Relaxed structures: Mg3NH3

One point defect at a time was put into Mg3NH3: H vacancy; Mg vacancy; N vacancy. The perfect cell has 56 atoms. Its lattice was held, and the atoms relaxed.

A neutral H vacancy in Mg3NH3 (Pm-3m), 56-atom cell, spin-polarized, relaxed in PBEsol (VASP):
{"group": "P4/mmm", "cell": {"a": 8.379, "c": 8.379}, "sites": [["H", "1b", 0, 0, 0.5], ["H", "1c", 0.5, 0.5, 0], ["H", "1d", 0.5, 0.5, 0.5], ["H", "2e", 0, 0.5, 0.5], ["H", "2f", 0, 0.5, 0], ["H", "8s", 0, 0.2523, 0.2507], ["H", "8t", 0.2502, 0.5, 0.2495], ["Mg", "4l", 0, 0.2533, 0], ["Mg", "4m", 0, 0.2505, 0.5], ["Mg", "4n", 0.251, 0.5, 0], ["Mg", "4o", 0.25, 0.5, 0.5], ["Mg", "8r", 0.2495, 0.2495, 0.2502], ["N", "4j", 0.2499, 0.2499, 0], ["N", "4k", 0.2501, 0.2501, 0.5]]}

A neutral Mg vacancy in Mg3NH3 (Pm-3m), 56-atom cell, spin-polarized, relaxed in PBEsol (VASP):
{"group": "P4/mmm", "cell": {"a": 8.379, "c": 8.379}, "sites": [["H", "4l", 0, 0.2682, 0], ["H", "4m", 0, 0.2497, 0.5], ["H", "4n", 0.2514, 0.5, 0], ["H", "4o", 0.2504, 0.5, 0.5], ["H", "8r", 0.2502, 0.2502, 0.2463], ["Mg", "1b", 0, 0, 0.5], ["Mg", "1c", 0.5, 0.5, 0], ["Mg", "1d", 0.5, 0.5, 0.5], ["Mg", "2e", 0, 0.5, 0.5], ["Mg", "2f", 0, 0.5, 0], ["Mg", "8s", 0, 0.2463, 0.2349], ["Mg", "8t", 0.25, 0.5, 0.2501], ["N", "2g", 0, 0, 0.2562], ["N", "2h", 0.5, 0.5, 0.2506], ["N", "4i", 0, 0.5, 0.2513]]}

A neutral N vacancy in Mg3NH3 (Pm-3m), 56-atom cell, spin-polarized, relaxed in PBEsol (VASP):
{"group": "Pm-3m", "cell": {"a": 8.379}, "sites": [["H", "12i", 0, 0.2463, 0.2463], ["H", "12j", 0.2498, 0.2498, 0.5], ["Mg", "6e", 0, 0, 0.2529], ["Mg", "6f", 0.2503, 0.5, 0.5], ["Mg", "12h", 0, 0.2504, 0.5], ["N", "1b", 0.5, 0.5, 0.5], ["N", "3c", 0, 0.5, 0.5], ["N", "3d", 0, 0, 0.5]]}
